Relaxed structures: Mg2YGa4

Films of Mg2YGa4 were cut with (001) or (100) faces. Each has the bulk's composition, and bare surfaces. Indices refer to the conventional cell of the ordered crystal (C2/c). The in-plane lattice was held at the bulk's, and all atoms relaxed.

The (001) surface of Mg2YGa4 (C2/c), 8.7 Å film, relaxed in PBEsol:
21
Lattice="8.6309 0.0001 0 -1.9408 5.4528 0 0 0 21.3873" pbc="T T F"
Ga 4.332 4.546 6.872
Mg 4.595 1.813 7.119
Ga 0.766 2.03 7.487
Ga 7.157 1.199 7.972
Y -1.437 4.231 7.961
Mg 2.022 4.266 8.295
Ga 2.615 1.279 9.018
Ga 4.629 4.639 9.59
Mg 5.217 1.609 10.076
Ga 0.172 4.587 10.405
Y 0.015 1.486 10.694
Ga 6.565 3.79 10.982
Mg 2.595 3.748 11.311
Ga 3.077 1.015 11.797
Ga 4.821 5.136 12.369
Mg 5.333 2.372 13.092
Ga 1.35 2.204 13.415
Y -0.594 4.531 13.426
Ga 7.72 1.433 13.901
Mg 2.948 4.299 14.269
Ga 3.366 1.13 14.515

The (001) surface of Mg2YGa4 (C2/c), 8.7 Å film, relaxed in r2SCAN:
21
Lattice="8.6936 -0.0035 0 -1.9571 5.4988 0 0 0 21.3873" pbc="T T F"
Mg 4.577 1.688 6.992
Ga 4.308 4.458 6.956
Ga 0.667 2.001 7.47
Ga 7.128 1.151 7.916
Y -1.487 4.251 7.948
Mg 2.021 4.132 8.396
Ga 2.572 1.155 8.835
Ga 4.593 4.827 9.697
Mg 5.123 1.836 9.905
Ga 0.151 4.682 10.422
Y -0.007 1.559 10.694
Ga 6.59 3.877 10.966
Mg 2.577 4.028 11.482
Ga 3.056 1.183 11.69
Ga 4.985 5.111 12.553
Mg 5.488 2.268 12.991
Y -0.561 4.58 13.439
Ga 1.456 2.229 13.471
Ga 7.884 1.472 13.918
Ga 3.51 1.077 14.431
Mg 3.094 4.258 14.395

The (100) surface of Mg2YGa4 (C2/c), 8.1 Å film, relaxed in PBEsol:
14
Lattice="5.7879 0 0 0 5.809 0 0 0 19.3249" pbc="T T F"
Mg 5.366 1.298 6.661
Mg 0.422 4.203 6.661
Ga 2.549 0.582 6.849
Ga 3.239 3.486 6.849
Ga 1.422 2.382 8.416
Ga 4.366 5.287 8.416
Y 4.34 2.408 9.662
Y 1.448 5.313 9.662
Ga 1.422 2.434 10.909
Ga 4.366 5.339 10.909
Ga 3.239 1.33 12.476
Ga 2.549 4.235 12.476
Mg 0.422 0.614 12.664
Mg 5.366 3.518 12.664

The (100) surface of Mg2YGa4 (C2/c), 8.1 Å film, relaxed in r2SCAN:
14
Lattice="5.8367 0 0 0 5.954 0 0 0 19.3249" pbc="T T F"
Mg 5.464 1.266 6.708
Mg 0.373 4.243 6.708
Ga 2.623 0.626 6.847
Ga 3.213 3.603 6.847
Ga 1.454 2.427 8.414
Ga 4.383 5.404 8.414
Y 4.383 2.468 9.662
Y 1.454 5.445 9.662
Ga 1.454 2.509 10.911
Ga 4.383 5.486 10.911
Ga 3.213 1.334 12.478
Ga 2.623 4.311 12.478
Mg 0.373 0.694 12.617
Mg 5.464 3.671 12.617
